Relaxed structures: Ti3Fe5

In Ti3Fe5, every Fe atom was replaced by Co, Ni or Ru. Each began in the structure of Ti3Fe5, and the atoms and the lattice relaxed within its symmetry.

Ti3Ru5 (Im-3m), held on the lattice of Ti3Fe5, spin-polarized, relaxed in PBEsol (VASP):
{"group": "Im-3m", "cell": {"a": 5.754}, "sites": [["Ru", "2a", 0, 0, 0], ["Ru", "8c", 0.25, 0.25, 0.25], ["Ti", "6b", 0, 0, 0.5]]}
